Relaxed structures: CaZn2AlSi

Films of CaZn2AlSi with (100) faces were cut to different thicknesses. Each has the bulk's composition, and bare surfaces. Indices refer to the conventional cell of the ordered crystal (I-4m2). The in-plane lattice was held at the bulk's, and all atoms relaxed.

CaZn2AlSi (I-4m2), relaxed in r2SCAN+rVV10:
{"group": "I-4m2", "cell": {"a": 4.005, "c": 11.187}, "sites": [["Al", "2c", 0, 0.5, 0.25], ["Ca", "2a", 0, 0, 0], ["Si", "2d", 0, 0.5, 0.75], ["Zn", "4e", 0, 0, 0.3912]]}

The (100) surface of CaZn2AlSi (I-4m2), 4.0 Å film, relaxed in r2SCAN:
10
Lattice="4.0187 0 0 0 11.2199 0 0 0 14.9971" pbc="T T F"
Zn 2.009 1.152 6.263
Al 0 2.913 6.383
Zn 2.009 9.87 6.442
Ca 2.009 5.758 6.639
Si 0 8.357 6.797
Si 2.009 2.747 8.2
Ca 0 0.148 8.358
Zn 0 4.26 8.555
Al 2.009 8.523 8.614
Zn 0 6.762 8.735

The (100) surface of CaZn2AlSi (I-4m2), 4.0 Å film, relaxed in PBEsol:
10
Lattice="3.9939 0 0 0 11.1742 0 0 0 14.9971" pbc="T T F"
Zn 1.997 1.144 6.251
Al 0 2.911 6.351
Zn 1.997 9.817 6.452
Ca 1.997 5.743 6.664
Si 0 8.321 6.801
Si 1.997 2.734 8.196
Ca 0 0.156 8.333
Zn 0 4.23 8.545
Al 1.997 8.498 8.646
Zn 0 6.731 8.746

The (100) surface of CaZn2AlSi (I-4m2), 4.0 Å film, relaxed in r2SCAN+rVV10:
10
Lattice="4.0044 0 0 0 11.1905 0 0 0 14.9971" pbc="T T F"
Zn 2.002 1.146 6.263
Al 0 2.911 6.376
Zn 2.002 9.842 6.445
Ca 2.002 5.747 6.629
Si 0 8.331 6.796
Si 2.002 2.736 8.201
Ca 0 0.151 8.368
Zn 0 4.246 8.552
Al 2.002 8.506 8.621
Zn 0 6.741 8.734

The (100) surface of CaZn2AlSi (I-4m2), 6.0 Å film, relaxed in r2SCAN:
15
Lattice="4.0187 0 0 0 11.2199 0 0 0 16.9941" pbc="T T F"
Zn 2.009 9.841 6.326
Ca 2.009 5.9 6.416
Si 0 8.34 6.418
Zn 2.009 1.096 6.474
Al 0 2.824 6.606
Si 2.009 2.789 8.497
Zn 0 4.527 8.497
Zn 0 6.94 8.497
Al 2.009 8.483 8.497
Ca 0 11.017 8.497
Al 0 2.824 10.389
Zn 2.009 1.096 10.52
Ca 2.009 5.9 10.579
Si 0 8.34 10.576
Zn 2.009 9.841 10.668

The (100) surface of CaZn2AlSi (I-4m2), 6.0 Å film, relaxed in PBEsol:
15
Lattice="3.9939 0 0 0 11.1742 0 0 0 16.9941" pbc="T T F"
Zn 1.997 9.803 6.321
Ca 1.997 5.863 6.442
Si 0 8.303 6.424
Zn 1.997 1.092 6.489
Al 0 2.816 6.588
Si 1.997 2.79 8.497
Zn 0 4.502 8.497
Zn 0 6.907 8.497
Al 1.997 8.463 8.497
Ca 0 10.98 8.497
Al 0 2.816 10.406
Zn 1.997 1.092 10.505
Ca 1.997 5.863 10.552
Si 0 8.303 10.571
Zn 1.997 9.803 10.673

The (100) surface of CaZn2AlSi (I-4m2), 6.0 Å film, relaxed in r2SCAN+rVV10:
15
Lattice="4.0044 0 0 0 11.1905 0 0 0 16.9941" pbc="T T F"
Zn 2.002 9.821 6.334
Ca 2.002 5.871 6.418
Si 0 8.319 6.428
Zn 2.002 1.097 6.478
Al 0 2.823 6.594
Si 2.002 2.785 8.497
Zn 0 4.508 8.497
Zn 0 6.913 8.497
Al 2.002 8.459 8.497
Ca 0 11 8.497
Al 0 2.823 10.4
Zn 2.002 1.097 10.516
Ca 2.002 5.871 10.576
Si 0 8.319 10.567
Zn 2.002 9.821 10.661

The (100) surface of CaZn2AlSi (I-4m2), 8.0 Å film, relaxed in r2SCAN:
20
Lattice="4.0187 0 0 0 11.2199 0 0 0 18.9912" pbc="T T F"
Zn 2.009 1.174 6.223
Zn 2.009 9.893 6.258
Al 0 2.902 6.427
Ca 2.009 5.745 6.539
Si 0 8.343 6.644
Si 2.009 2.771 8.27
Ca 0 11.217 8.311
Al 2.009 8.459 8.419
Zn 0 4.37 8.526
Zn 0 6.837 8.65
Zn 2.009 1.227 10.341
Zn 2.009 9.98 10.465
Al 0 2.849 10.572
Ca 2.009 5.607 10.68
Si 0 8.381 10.721
Si 2.009 2.733 12.348
Ca 0 0.136 12.453
Al 2.009 8.512 12.564
Zn 0 4.283 12.734
Zn 0 6.783 12.768

The (100) surface of CaZn2AlSi (I-4m2), 8.0 Å film, relaxed in PBEsol:
20
Lattice="3.9939 0 0 0 11.1742 0 0 0 18.9912" pbc="T T F"
Zn 1.997 1.158 6.257
Zn 1.997 9.84 6.286
Al 0 2.885 6.425
Ca 1.997 5.74 6.569
Si 0 8.308 6.657
Si 1.997 2.773 8.292
Ca 0 11.163 8.323
Zn 0 4.365 8.512
Al 1.997 8.422 8.458
Zn 0 6.803 8.662
Zn 1.997 1.216 10.329
Al 0 2.835 10.533
Zn 1.997 9.952 10.479
Ca 1.997 5.576 10.668
Si 0 8.36 10.699
Si 1.997 2.721 12.334
Ca 0 0.153 12.423
Al 1.997 8.472 12.567
Zn 0 4.253 12.705
Zn 0 6.745 12.734

The (100) surface of CaZn2AlSi (I-4m2), 8.0 Å film, relaxed in r2SCAN+rVV10:
20
Lattice="4.0044 0 0 0 11.1905 0 0 0 18.9912" pbc="T T F"
Zn 2.002 1.169 6.236
Zn 2.002 9.866 6.27
Al 0 2.896 6.43
Ca 2.002 5.734 6.539
Si 0 8.32 6.65
Si 2.002 2.766 8.278
Ca 0 11.187 8.318
Al 2.002 8.435 8.429
Zn 0 4.361 8.525
Zn 0 6.815 8.652
Zn 2.002 1.22 10.339
Zn 2.002 9.957 10.466
Al 0 2.839 10.562
Ca 2.002 5.592 10.674
Si 0 8.361 10.713
Si 2.002 2.725 12.341
Ca 0 0.138 12.452
Al 2.002 8.491 12.561
Zn 0 4.271 12.721
Zn 0 6.764 12.755

The (100) surface of CaZn2AlSi (I-4m2), 10.0 Å film, relaxed in r2SCAN:
25
Lattice="4.0187 0 0 0 11.2199 0 0 0 20.9883" pbc="T T F"
Zn 2.009 1.167 6.345
Zn 2.009 9.911 6.329
Al 0 2.86 6.459
Ca 2.009 5.782 6.479
Si 0 8.384 6.589
Si 2.009 2.773 8.403
Zn 0 4.402 8.435
Al 2.009 8.431 8.446
Ca 0 11.199 8.403
Zn 0 6.834 8.53
Zn 2.009 1.217 10.494
Al 0 2.805 10.494
Ca 2.009 5.575 10.494
Si 0 8.41 10.494
Zn 2.009 9.979 10.494
Zn 0 6.834 12.459
Al 2.009 8.431 12.543
Si 2.009 2.773 12.586
Zn 0 4.402 12.553
Ca 0 11.199 12.586
Si 0 8.384 14.399
Al 0 2.86 14.529
Ca 2.009 5.782 14.51
Zn 2.009 1.167 14.643
Zn 2.009 9.911 14.659

The (100) surface of CaZn2AlSi (I-4m2), 10.0 Å film, relaxed in PBEsol:
25
Lattice="3.9939 0 0 0 11.1742 0 0 0 20.9883" pbc="T T F"
Zn 1.997 9.859 6.336
Zn 1.997 1.155 6.362
Al 0 2.848 6.459
Ca 1.997 5.762 6.517
Si 0 8.351 6.605
Si 1.997 2.762 8.422
Zn 0 4.384 8.445
Ca 0 11.147 8.412
Zn 0 6.802 8.548
Al 1.997 8.404 8.468
Zn 1.997 1.211 10.494
Al 0 2.803 10.494
Ca 1.997 5.543 10.494
Si 0 8.393 10.494
Zn 1.997 9.956 10.494
Zn 0 6.802 12.44
Zn 0 4.384 12.543
Al 1.997 8.404 12.52
Si 1.997 2.762 12.566
Ca 0 11.147 12.577
Si 0 8.351 14.383
Al 0 2.848 14.53
Ca 1.997 5.762 14.471
Zn 1.997 1.155 14.627
Zn 1.997 9.859 14.653

The (100) surface of CaZn2AlSi (I-4m2), 10.0 Å film, relaxed in r2SCAN+rVV10:
25
Lattice="4.0044 0 0 0 11.1905 0 0 0 20.9883" pbc="T T F"
Zn 2.002 9.885 6.339
Zn 2.002 1.163 6.357
Al 0 2.856 6.463
Ca 2.002 5.766 6.484
Si 0 8.36 6.598
Si 2.002 2.766 8.412
Zn 0 4.391 8.443
Ca 0 11.17 8.409
Zn 0 6.813 8.537
Al 2.002 8.409 8.452
Zn 2.002 1.21 10.494
Al 0 2.798 10.494
Ca 2.002 5.561 10.494
Si 0 8.389 10.494
Zn 2.002 9.955 10.494
Zn 0 4.391 12.545
Zn 0 6.813 12.451
Al 2.002 8.409 12.536
Si 2.002 2.766 12.577
Ca 0 11.17 12.579
Si 0 8.36 14.391
Al 0 2.856 14.525
Ca 2.002 5.766 14.505
Zn 2.002 1.163 14.631
Zn 2.002 9.885 14.649
